Relaxed structures: Co

The amount of Ge in Co was varied, by putting it in place of one Co atom in cells of 36, 24 and 16 atoms. In each cell the atoms and the lattice relaxed.

Ge substituting for Co in Co (P63/mmc), 2.78% Ge, spin-polarized, relaxed in PBEsol:
{"group": "P-6m2", "cell": {"a": 7.382, "c": 7.958}, "sites": [["Co", "1b", 0, 0, 0.5], ["Co", "1c", "1/3", "2/3", 0], ["Co", "1d", "1/3", "2/3", 0.5], ["Co", "1e", "2/3", "1/3", 0], ["Co", "1f", "2/3", "1/3", 0.5], ["Co", "6l", 0.3378, 0.0004, 0], ["Co", "6m", 0.0004, 0.334, 0.5], ["Co", "6n", 0.1115, 0.5558, 0.2503], ["Co", "6n", 0.1123, 0.2245, 0.2543], ["Co", "6n", 0.4449, 0.2225, 0.2503], ["Ge", "1a", 0, 0, 0]]}

Ge substituting for Co in Co (P63/mmc), 4.17% Ge, spin-polarized, relaxed in PBEsol:
{"group": "R32", "cell": {"a": 8.526, "c": 11.955}, "sites": [["Co", "6c", 0, 0, 0.1663], ["Co", "9d", 0, 0.1663, 0], ["Co", "9d", 0, 0.6671, 0], ["Co", "9e", 0, 0.4995, 0.5], ["Co", "18f", 0, 0.1678, 0.6698], ["Co", "18f", 0.0034, 0.502, 0.833], ["Ge", "3b", 0, 0, 0.5]]}

Ge substituting for Co in Co (P63/mmc), 6.25% Ge, spin-polarized, relaxed in PBEsol:
{"group": "Fmm2", "cell": {"a": 7.989, "b": 9.853, "c": 8.532}, "sites": [["Co", "4a", 0, 0, 0.4585], ["Co", "8b", 0.25, 0.25, 0.2918], ["Co", "8c", 0, 0.1252, 0.2103], ["Co", "8c", 0, 0.1267, 0.7062], ["Co", "8c", 0, 0.2468, 0.4581], ["Co", "8d", 0.2456, 0, 0.2908], ["Co", "16e", 0.2458, 0.126, 0.5422], ["Ge", "4a", 0, 0, 0.9579]]}
